Relaxed structures: YPt2

In YPt2, every Y atom was replaced by Li or La. Each began in the structure of YPt2, and the atoms and the lattice relaxed within its symmetry.

LaPt2 (Fd-3m), held on the lattice of YPt2, relaxed in PBEsol (our DFT code):
{"group": "Fd-3m", "origin": 2, "cell": {"a": 7.595}, "sites": [["La", "8b", 0.125, 0.125, 0.625], ["Pt", "16c", 0, 0, 0]]}

LaPt2 (Fd-3m), held on the lattice of YPt2, relaxed in PBE (VASP):
{"group": "Fd-3m", "origin": 2, "cell": {"a": 7.689}, "sites": [["La", "8b", 0.125, 0.125, 0.625], ["Pt", "16c", 0, 0, 0]]}

LaPt2 (Fd-3m), held on the lattice of YPt2, relaxed in r2SCAN (our DFT code):
{"group": "Fd-3m", "origin": 2, "cell": {"a": 7.647}, "sites": [["La", "8b", 0.125, 0.125, 0.625], ["Pt", "16c", 0, 0, 0]]}
